YInSc5N7 (Cm)

This crystal was built from Y2Sc5N7 (C2/m; itself made from ScN by substitution) by replacing 50% of the Y by In in an ordered pattern.

Method
We optimised the atoms and lattice with plane-wave PBEsol in GPAW, keeping the symmetry. We then ran BLYP (VASP) on the result. For comparison we relaxed it with the machine-learned potential PET-MAD-S 1.6+D3(BJ).

Computing times, on virtual CPUs of a shared server
Method | k-points | One run
PBEsol (GPAW) | 8×8×3 | 38 min on 8 CPUs
BLYP (VASP) | 8×8×3 | not given
TPSS (VASP) | 8×8×3 | not given
PET-MAD-S 1.6+D3(BJ) | n/a | under 1 s on 1 CPU
One run is the wall time to compute the 14-atom cell from scratch, at fixed geometry with those k-points, plus any analysis of its bands, orbitals and charges, which differs between methods.

Properties
Property | Method and value
Band gap (eV) | PBEsol gives 0.37, BLYP gives 0.53
Formation energy (eV/atom) | PBEsol gives −1.690, PET-MAD-S 1.6+D3(BJ) gives −1.922
Volume per atom (Å³) | PBEsol gives 11.78, PET-MAD-S 1.6+D3(BJ) gives 11.83
Bulk modulus (GPa) | PET-MAD-S 1.6+D3(BJ) gives 186
Harmonic-mean electron mass (m_e) | BLYP gives 0.337
Harmonic-mean hole mass (m_e) | BLYP gives 0.50

In PBEsol the gap is indirect; the valence edge is mainly N p; the conduction edge is mainly Sc d.

Stability
At 0 K, PET-MAD-S 1.6+D3(BJ) finds no imaginary vibration in a supercell of 56 atoms.

Structure
The crystal is monoclinic (Cm). Its primitive cell in extended XYZ format, in Å:
14
Lattice="5.3314 -1.6112 -0.0106 5.3314 1.6112 -0.0106 -0.9885 0 9.6041" pbc="T T T"
N 1.412 0 8.29
N 9.259 0 6.886
N 6.202 0 5.514
N 3.498 0 4.082
N 0.428 0 2.677
N 8.25 0 1.283
N 4.33 0 9.575
Sc 8.213 0 8.912
Sc 5.3 0 7.561
Sc 10.162 0 4.816
Sc 4.374 0 2
Sc 1.45 0 0.643
In 2.409 0 6.218
Y 7.271 0 3.414